Relaxed structures: Ga6P5As

A uniaxial stress strained Ga6P5As along [100]. Positive strain is tensile. Indices refer to the conventional cell of the ordered crystal (P-4m2). On the cubic axes of the simpler crystal in which P and As aren't told apart, [100] is of the type <110>. The atoms and the rest of the lattice relaxed, so that the only stress is the imposed one.

Ga6P5As (P-4m2), relaxed in PBEsol (VASP):
{"group": "P-4m2", "cell": {"a": 3.871, "c": 16.408}, "sites": [["As", "1b", 0.5, 0.5, 0], ["Ga", "2g", 0, 0.5, 0.2532], ["Ga", "2g", 0, 0.5, 0.5823], ["Ga", "2g", 0, 0.5, 0.9114], ["P", "1d", 0, 0, 0.5], ["P", "2e", 0, 0, 0.1708], ["P", "2f", 0.5, 0.5, 0.3355]]}

Ga6P5As (P-4m2), -1% uniaxial strain along [100], relaxed in PBEsol (VASP):
{"group": "Pmm2", "cell": {"a": 3.832, "b": 3.872, "c": 16.479}, "sites": [["As", "1d", 0.5, 0.5, 0.0003], ["Ga", "1b", 0, 0.5, 0.253], ["Ga", "1b", 0, 0.5, 0.582], ["Ga", "1b", 0, 0.5, 0.9112], ["Ga", "1c", 0.5, 0, 0.0883], ["Ga", "1c", 0.5, 0, 0.4175], ["Ga", "1c", 0.5, 0, 0.7466], ["P", "1a", 0, 0, 0.171], ["P", "1a", 0, 0, 0.5002], ["P", "1a", 0, 0, 0.8294], ["P", "1d", 0.5, 0.5, 0.3357], ["P", "1d", 0.5, 0.5, 0.6648]]}

Ga6P5As (P-4m2), -0.5% uniaxial strain along [100], relaxed in PBEsol (VASP):
{"group": "Pmm2", "cell": {"a": 3.851, "b": 3.871, "c": 16.443}, "sites": [["As", "1d", 0.5, 0.5, 0.0001], ["Ga", "1b", 0, 0.5, 0.2531], ["Ga", "1b", 0, 0.5, 0.5822], ["Ga", "1b", 0, 0.5, 0.9113], ["Ga", "1c", 0.5, 0, 0.0885], ["Ga", "1c", 0.5, 0, 0.4176], ["Ga", "1c", 0.5, 0, 0.7467], ["P", "1a", 0, 0, 0.1709], ["P", "1a", 0, 0, 0.5001], ["P", "1a", 0, 0, 0.8293], ["P", "1d", 0.5, 0.5, 0.3356], ["P", "1d", 0.5, 0.5, 0.6647]]}

Ga6P5As (P-4m2), +0.5% uniaxial strain along [100], relaxed in PBEsol (VASP):
{"group": "Pmm2", "cell": {"a": 3.87, "b": 3.89, "c": 16.372}, "sites": [["As", "1d", 0.5, 0.5, 0.0001], ["Ga", "1b", 0, 0.5, 0.2531], ["Ga", "1b", 0, 0.5, 0.5822], ["Ga", "1b", 0, 0.5, 0.9113], ["Ga", "1c", 0.5, 0, 0.0885], ["Ga", "1c", 0.5, 0, 0.4176], ["Ga", "1c", 0.5, 0, 0.7467], ["P", "1a", 0, 0, 0.171], ["P", "1a", 0, 0, 0.5001], ["P", "1a", 0, 0, 0.8293], ["P", "1d", 0.5, 0.5, 0.3356], ["P", "1d", 0.5, 0.5, 0.6646]]}

Ga6P5As (P-4m2), +1% uniaxial strain along [100], relaxed in PBEsol (VASP):
{"group": "Pmm2", "cell": {"a": 3.87, "b": 3.909, "c": 16.336}, "sites": [["As", "1d", 0.5, 0.5, 0.0003], ["Ga", "1b", 0, 0.5, 0.253], ["Ga", "1b", 0, 0.5, 0.582], ["Ga", "1b", 0, 0.5, 0.9112], ["Ga", "1c", 0.5, 0, 0.0884], ["Ga", "1c", 0.5, 0, 0.4175], ["Ga", "1c", 0.5, 0, 0.7465], ["P", "1a", 0, 0, 0.1711], ["P", "1a", 0, 0, 0.5002], ["P", "1a", 0, 0, 0.8294], ["P", "1d", 0.5, 0.5, 0.3357], ["P", "1d", 0.5, 0.5, 0.6648]]}

Ga6P5As (P-4m2), +1% uniaxial strain along [100], other dimensions held, relaxed in PBEsol (VASP):
{"group": "Pmm2", "cell": {"a": 3.871, "b": 3.909, "c": 16.408}, "sites": [["As", "1d", 0.5, 0.5, 0.0002], ["Ga", "1b", 0, 0.5, 0.253], ["Ga", "1b", 0, 0.5, 0.582], ["Ga", "1b", 0, 0.5, 0.9112], ["Ga", "1c", 0.5, 0, 0.0884], ["Ga", "1c", 0.5, 0, 0.4175], ["Ga", "1c", 0.5, 0, 0.7465], ["P", "1a", 0, 0, 0.1711], ["P", "1a", 0, 0, 0.5002], ["P", "1a", 0, 0, 0.8294], ["P", "1d", 0.5, 0.5, 0.3357], ["P", "1d", 0.5, 0.5, 0.6647]]}
